Tetragonal Ti2MnRh from first principles

This crystal was modelled from Ti2MnCo (P4/mmm; itself made from TiFe by substitution) by replacing Co by Rh.

How was it computed?
Structure relaxed by PBEsol in the program Quantum ESPRESSO. Relaxed separately: the machine-learned potential PET-OMat-S and RPBE (VASP).

Computing times, on virtual CPUs of a shared server
Method | k-points | One run
PBEsol (Quantum ESPRESSO) | 13×13×7 | 2.2 min on 2 CPUs
RPBE (VASP) | 13×13×7 | not given
PET-OMat-S | n/a | under 1 s on 1 CPU
One run is the wall time to compute the 4-atom cell from scratch, at fixed geometry with those k-points, plus any analysis of its bands, orbitals and charges, which differs between methods.

The density of states is a broadened average over interpolated bands, and can be 20% or more from the value at the Fermi level itself. The orbitals' densities at the program's own Fermi level add up to more than the PBEsol density of states. Two such values in three are over 10% too low, and some by half. The properties listed below are for a state with no moment on Mn. The formation energy's elemental references include antiferromagnetic fcc Mn. The Fermi velocity is from interpolated bands, which at times puts it 10 to 20% too low.

What does the calculation predict?
Property | Method and value
Formation energy (eV/atom) | PBEsol gives −0.653, PET-OMat-S gives −0.631
Volume per atom (Å³) | PBEsol gives 13.46, PET-OMat-S gives 14.00, RPBE gives 14.29
Bulk modulus (GPa) | PET-OMat-S gives 185
Density of states at E_F (states/eV per atom) | PBEsol gives 0.25, RPBE gives 0.26
Mean Fermi velocity (10⁵ m/s) | PBEsol gives 3.3, RPBE gives 3.1

It has no band gap in PBEsol, and the states at the Fermi level are mainly Ti d, Mn d and Rh d.

What is known of its stability?
At 0 K, PET-OMat-S finds no imaginary vibration in a supercell of 16 atoms.

Where are the atoms?
data_Ti2MnRh
_symmetry_space_group_name_H-M 'P4/mmm'
_symmetry_Int_Tables_number 123
_cell_length_a 2.986
_cell_length_b 2.986
_cell_length_c 6.037
_cell_angle_alpha 90
_cell_angle_beta 90
_cell_angle_gamma 90
loop_
_atom_site_label
_atom_site_fract_x
_atom_site_fract_y
_atom_site_fract_z
Ti1 0 0 0.2344
Mn1 0.5 0.5 0
Rh1 0.5 0.5 0.5